Trigonal AgYNF from first principles

This crystal was built from AgAlNF (P3m1; itself made from ZnO by substitution) by replacing Al by Y.

We optimised the atoms and lattice with plane-wave PBE+D3(BJ) in GPAW, keeping the symmetry.

Computing times, on virtual CPUs of a shared server
Method | k-points | One run
PBE+D3(BJ) (GPAW) | 11×11×5 | 1.8 min on 2 CPUs
TPSS (Quantum ESPRESSO) | 11×11×5 | not given
One run is the wall time to compute the 4-atom cell from scratch, at fixed geometry with those k-points, plus any analysis of its bands, orbitals and charges, which differs between methods.

The cell's proportions changed by 45% as it relaxed. A machine-learned potential finds that this structure, once disturbed, distorts and gains at least 404 meV per atom. The density of states is a broadened average over interpolated bands, and can be 20% or more from the value at the Fermi level itself. The Fermi velocity is from interpolated bands, which at times puts it 10 to 20% too low.

The crystal is trigonal (P3m1). Its primitive cell in extended XYZ format, in Å:
4
Lattice="4.0014 0 0 -2.0007 3.4653 0 0 0 4.7865" pbc="T T T"
N 0 0 4.496
F 2.001 1.155 2.018
Y 0 0 2.254
Ag 2.001 1.155 4.446

Local-orbital optB88-vdW in the program CP2K relaxes the crystal into a higher symmetry, or very nearly so.

Property | PBE+D3(BJ)
Formation energy (eV/atom) | −0.983
Volume per atom (Å³) | 16.59
Density of states at E_F (states/eV per atom) | 0.31
Mean Fermi velocity (10⁵ m/s) | 2.5

It has no band gap in PBE+D3(BJ).